Relaxed structures: Mg3Y3PtCuAl

One point defect at a time was put into Mg3Y3PtCuAl: Pt-on-Mg antisite; Y interstitial; Pt interstitial. The perfect cell has 27 atoms. Its lattice was held, and the atoms relaxed.

Mg3Y3PtCuAl (P3), relaxed in r2SCAN:
{"group": "P3", "cell": {"a": 7.755, "c": 3.845}, "sites": [["Al", "1c", "2/3", "1/3", 0.4998], ["Cu", "1b", "1/3", "2/3", 0.0001], ["Mg", "3d", 0.0873, 0.4279, 0.5], ["Pt", "1a", 0, 0, 0.5], ["Y", "3d", 0.3098, 0.2444, 0]]}

Mg3Y3PtCuAl (P3), relaxed in PBEsol:
{"group": "P3", "cell": {"a": 7.694, "c": 3.801}, "sites": [["Al", "1c", "2/3", "1/3", 0.4998], ["Cu", "1b", "1/3", "2/3", 0.0002], ["Mg", "3d", 0.0855, 0.4255, 0.5], ["Pt", "1a", 0, 0, 0.5], ["Y", "3d", 0.3093, 0.2456, 0]]}

A neutral Pt-on-Mg antisite in Mg3Y3PtCuAl (P3), 27-atom cell, relaxed in r2SCAN:
27
Lattice="7.7547 0 3.8445 -3.8773 6.7158 3.8445 -3.8773 -6.7158 3.8445" pbc="T T T"
Pt 0.008 0.029 1.906
Y -0.711 -1.978 3.833
Y 2.18 0.527 3.801
Y -1.466 1.767 3.819
Cu -0.083 4.417 3.781
Al -0.024 -4.497 5.493
Mg 2.02 -2.255 5.633
Mg -2.906 -3.842 5.687
Mg 1.016 2.891 5.745
Mg -2.949 -0.609 5.813
Mg 4.776 -0.579 5.802
Pt 0.083 0.021 5.76
Mg 4.859 -3.818 5.865
Al 3.882 2.274 5.853
Mg -1.856 4.429 5.882
Al -3.895 2.224 5.954
Y -5.638 0.236 7.599
Y 2.331 -4.972 7.733
Y -0.506 -2.131 7.727
Y -1.372 1.646 7.657
Cu 0.104 4.497 7.693
Y 3.284 4.627 7.679
Cu 3.691 -2.197 7.773
Y 2.157 0.368 7.788
Mg -2.943 -0.614 9.531
Pt 1.839 -2.554 9.64
Pt -0.129 0.093 9.635

A neutral Pt-on-Mg antisite in Mg3Y3PtCuAl (P3), 27-atom cell, relaxed in PBEsol:
27
Lattice="7.6935 0 3.8014 -3.8468 6.6628 3.8014 -3.8468 -6.6628 3.8014" pbc="T T T"
Pt 0.014 0.031 1.884
Cu -0.071 4.386 3.737
Y -0.71 -1.973 3.787
Y 2.164 0.507 3.768
Y -1.436 1.757 3.771
Al -0.024 -4.463 5.456
Mg -2.875 -3.828 5.628
Mg 1.983 -2.239 5.585
Mg -2.907 -0.591 5.738
Mg 4.752 -0.565 5.738
Pt 0.07 0.016 5.695
Mg 1.01 2.852 5.691
Mg 4.823 -3.807 5.785
Al -3.864 2.206 5.846
Al 3.853 2.256 5.803
Mg -1.86 4.398 5.796
Y -5.582 0.226 7.506
Y -0.523 -2.112 7.645
Y -1.369 1.642 7.572
Cu 0.083 4.465 7.607
Y 3.248 4.601 7.591
Y 2.321 -4.917 7.654
Cu 3.684 -2.188 7.68
Y 2.135 0.329 7.708
Mg -2.914 -0.596 9.433
Pt 1.809 -2.479 9.531
Pt -0.12 0.087 9.529

A neutral Y interstitial in Mg3Y3PtCuAl (P3), 27-atom cell, relaxed in r2SCAN:
28
Lattice="7.7547 0 3.8445 -3.8773 6.7158 3.8445 -3.8773 -6.7158 3.8445" pbc="T T T"
Pt 0.08 -0.168 1.966
Y 1.12 1.96 3.446
Y -1.928 1.647 3.812
Y -0.416 -2.019 3.97
Cu 3.946 -2.439 4.081
Y 2.631 -0.187 4.194
Mg -2.968 -3.288 5.001
Al 3.78 2.317 5.372
Mg 5.18 -0.708 5.714
Pt -0.004 0.26 5.657
Mg -1.802 4.359 5.733
Mg 0.973 6.062 5.765
Mg 4.918 -3.847 5.935
Mg -2.988 -0.468 5.852
Al -3.923 2.288 5.934
Mg 0.926 3.041 6.019
Al -0.044 -4.544 6.056
Mg 2.014 -2.535 6.066
Cu 3.788 -1.575 7.493
Cu -3.885 -2.252 7.609
Y -0.696 -1.847 7.612
Y 3.313 4.551 7.631
Y 2.514 -5.23 7.747
Y 2.116 0.656 7.674
Y -5.556 0.436 7.807
Y -1.461 1.697 7.793
Mg 2.031 -2.236 9.489
Pt 0.071 0.019 9.651

A neutral Y interstitial in Mg3Y3PtCuAl (P3), 27-atom cell, relaxed in PBEsol:
28
Lattice="7.6935 0 3.8014 -3.8468 6.6628 3.8014 -3.8468 -6.6628 3.8014" pbc="T T T"
Pt 0.073 -0.003 1.968
Y 1.181 2.072 3.536
Y -1.829 1.696 3.796
Y -0.493 -1.961 3.855
Y 2.586 -0.121 4.027
Cu 3.89 -2.346 4.103
Mg -2.903 -3.435 4.92
Al 3.747 2.287 5.441
Pt 0.039 0.221 5.597
Mg 5.072 -0.58 5.68
Mg -2.942 -0.531 5.723
Mg -1.786 4.307 5.723
Mg 1.003 6.006 5.701
Al -0.08 -4.49 5.812
Mg 4.883 -3.87 5.816
Mg 1.91 -2.463 5.865
Al -3.888 2.238 5.897
Mg 0.955 3.014 6.108
Cu 3.747 -1.766 7.354
Y -0.657 -1.865 7.537
Y 2.417 -5.124 7.607
Cu -3.875 -2.203 7.57
Y 2.146 0.553 7.584
Y 3.301 4.575 7.627
Y -5.518 0.369 7.695
Y -1.44 1.64 7.684
Mg 2.02 -2.244 9.394
Pt 0.061 0.005 9.544

A neutral Pt interstitial in Mg3Y3PtCuAl (P3), 27-atom cell, relaxed in r2SCAN:
28
Lattice="7.7547 0 3.8445 -3.8773 6.7158 3.8445 -3.8773 -6.7158 3.8445" pbc="T T T"
Pt -0.095 -0.101 2.003
Y -0.631 -2.228 3.821
Y -1.44 1.7 3.831
Y 2.128 0.346 3.87
Cu 3.91 -2.353 3.965
Mg -2.944 -0.746 5.477
Al -0.014 -4.656 5.681
Mg -2.928 -3.91 5.737
Pt 0 -0.056 5.715
Mg 1.008 2.838 5.717
Mg 4.909 -3.942 5.845
Mg 1.933 -2.37 5.794
Mg 4.782 -0.654 5.838
Al 3.855 2.161 5.754
Mg -1.834 4.366 5.798
Al -3.85 2.051 5.854
Mg 0.94 5.932 5.974
Cu 3.805 -2.407 7.621
Pt -3.878 -2.254 7.646
Y -0.813 -2.158 7.619
Y 2.349 -5.177 7.698
Y -5.946 0.314 7.711
Cu -3.401 0.338 7.657
Y 2.1 0.377 7.659
Y -1.222 1.705 7.706
Y 3.172 4.442 7.787
Mg 1.942 -2.35 9.559
Pt -0.083 -0.161 9.587

A neutral Pt interstitial in Mg3Y3PtCuAl (P3), 27-atom cell, relaxed in PBEsol:
28
Lattice="7.6935 0 3.8014 -3.8468 6.6628 3.8014 -3.8468 -6.6628 3.8014" pbc="T T T"
Pt -0.091 -0.104 1.994
Y -0.639 -2.226 3.784
Y 2.112 0.325 3.833
Y -1.426 1.707 3.783
Cu 3.879 -2.341 3.935
Mg -2.913 -0.727 5.39
Al -0.014 -4.618 5.648
Pt -0.015 -0.048 5.643
Mg 1.004 2.805 5.648
Mg -2.896 -3.903 5.677
Mg 1.895 -2.351 5.74
Al 3.823 2.148 5.669
Mg -1.84 4.335 5.748
Mg 4.756 -0.639 5.775
Al -3.818 2.037 5.773
Mg 0.939 5.892 5.932
Cu 3.78 -2.401 7.528
Y -0.838 -2.118 7.529
Y 2.358 -5.133 7.615
Pt -3.866 -2.227 7.555
Y -5.883 0.283 7.629
Cu -3.352 0.345 7.575
Y 2.081 0.368 7.563
Y -1.202 1.709 7.62
Y 3.148 4.413 7.7
Mg 1.906 -2.324 9.428
Pt -0.081 -0.149 9.475
Mg 1.039 2.722 9.581
